Relaxed structures: Ba3HfZr2O9

Biaxial strain was applied to Ba3HfZr2O9 in the (001) plane. Positive strain is tensile. The atoms and the rest of the lattice relaxed, so that the only stress is the imposed one.

Ba3HfZr2O9 (Cmmm), -1% biaxial strain in the (001) plane, relaxed in PBE (VASP):
{"group": "Cmmm", "cell": {"a": 5.915, "b": 17.744, "c": 4.248}, "sites": [["Ba", "2c", 0, 0.5, 0.5], ["Ba", "4j", 0, 0.1664, 0.5], ["Hf", "2a", 0, 0, 0], ["O", "2d", 0, 0, 0.5], ["O", "4e", 0.25, 0.25, 0], ["O", "4j", 0, 0.3338, 0.5], ["O", "8p", 0.2484, 0.0828, 0], ["Zr", "4i", 0, 0.3338, 0]]}

Ba3HfZr2O9 (Cmmm), -0.5% biaxial strain in the (001) plane, relaxed in PBE (VASP):
{"group": "Cmmm", "cell": {"a": 5.944, "b": 17.834, "c": 4.236}, "sites": [["Ba", "2c", 0, 0.5, 0.5], ["Ba", "4j", 0, 0.1664, 0.5], ["Hf", "2a", 0, 0, 0], ["O", "2d", 0, 0, 0.5], ["O", "4e", 0.25, 0.25, 0], ["O", "4j", 0, 0.3339, 0.5], ["O", "8p", 0.2484, 0.0828, 0], ["Zr", "4i", 0, 0.3337, 0]]}

Ba3HfZr2O9 (Cmmm), +0.5% biaxial strain in the (001) plane, relaxed in PBE (VASP):
{"group": "Cmmm", "cell": {"a": 6.004, "b": 18.013, "c": 4.213}, "sites": [["Ba", "2c", 0, 0.5, 0.5], ["Ba", "4j", 0, 0.1662, 0.5], ["Hf", "2a", 0, 0, 0], ["O", "2d", 0, 0, 0.5], ["O", "4e", 0.25, 0.25, 0], ["O", "4j", 0, 0.334, 0.5], ["O", "8p", 0.2483, 0.0827, 0], ["Zr", "4i", 0, 0.3337, 0]]}

Ba3HfZr2O9 (Cmmm), +1% biaxial strain in the (001) plane, relaxed in PBE (VASP):
{"group": "Cmmm", "cell": {"a": 6.034, "b": 18.102, "c": 4.202}, "sites": [["Ba", "2c", 0, 0.5, 0.5], ["Ba", "4j", 0, 0.1662, 0.5], ["Hf", "2a", 0, 0, 0], ["O", "2d", 0, 0, 0.5], ["O", "4e", 0.25, 0.25, 0], ["O", "4j", 0, 0.334, 0.5], ["O", "8p", 0.2482, 0.0827, 0], ["Zr", "4i", 0, 0.3337, 0]]}

Ba3HfZr2O9 (Cmmm), +1% biaxial strain in the (001) plane, other dimensions held, relaxed in PBE (VASP):
{"group": "Cmmm", "cell": {"a": 6.034, "b": 18.102, "c": 4.224}, "sites": [["Ba", "2c", 0, 0.5, 0.5], ["Ba", "4j", 0, 0.1662, 0.5], ["Hf", "2a", 0, 0, 0], ["O", "2d", 0, 0, 0.5], ["O", "4e", 0.25, 0.25, 0], ["O", "4j", 0, 0.334, 0.5], ["O", "8p", 0.2482, 0.0827, 0], ["Zr", "4i", 0, 0.3337, 0]]}
